Relaxed structures: Al4N3P

The amount of C in Al4N3P was varied, by putting it in place of one N atom (site 3 of 3) in cells of 32 and 16 atoms. In each cell the atoms and the lattice relaxed.

C substituting for N (site 3 of 3) in Al4N3P (P3m1), 8.33% C, relaxed in PBEsol (Quantum ESPRESSO):
{"group": "P3m1", "cell": {"a": 6.512, "c": 10.88}, "sites": [["Al", "1a", 0, 0, 0.0725], ["Al", "1a", 0, 0, 0.4739], ["Al", "1c", "2/3", "1/3", 0.2609], ["Al", "1c", "2/3", "1/3", 0.7072], ["Al", "3d", 0.0011, 0.5006, 0.4836], ["Al", "3d", 0.0012, 0.5006, 0.0368], ["Al", "3d", 0.1611, 0.3221, 0.7083], ["Al", "3d", 0.1698, 0.3396, 0.2603], ["C", "1a", 0, 0, 0.2948], ["N", "1c", "2/3", "1/3", 0.0841], ["N", "1c", "2/3", "1/3", 0.5339], ["N", "3d", 0.0005, 0.5002, 0.3101], ["N", "3d", 0.1663, 0.3326, 0.5352], ["N", "3d", 0.1714, 0.3428, 0.0829], ["P", "1a", 0, 0, 0.8309], ["P", "3d", 0.0023, 0.5011, 0.8167]]}

C substituting for N (site 3 of 3) in Al4N3P (P3m1), 16.7% C, relaxed in PBEsol (Quantum ESPRESSO):
16
Lattice="1.6292 -2.8218 0 -3.2583 0 0 0 0 -21.9379" pbc="T T T"
P -1.629 -0.941 -19.944
Al 0 -1.881 -18.697
N 0 -1.881 -16.78
Al -1.629 -0.941 -16.273
N -1.629 -0.941 -14.365
Al 0 -1.881 -13.847
N 0 -1.881 -11.94
Al -1.629 -0.941 -11.423
P -1.629 -0.941 -9.049
Al 0 -1.881 -7.77
N 0 -1.881 -5.937
Al -1.629 -0.941 -5.24
C -1.629 -0.941 -3.304
Al 0 -1.881 -2.816
N 0 -1.881 -0.82
Al -1.629 -0.941 -0.627
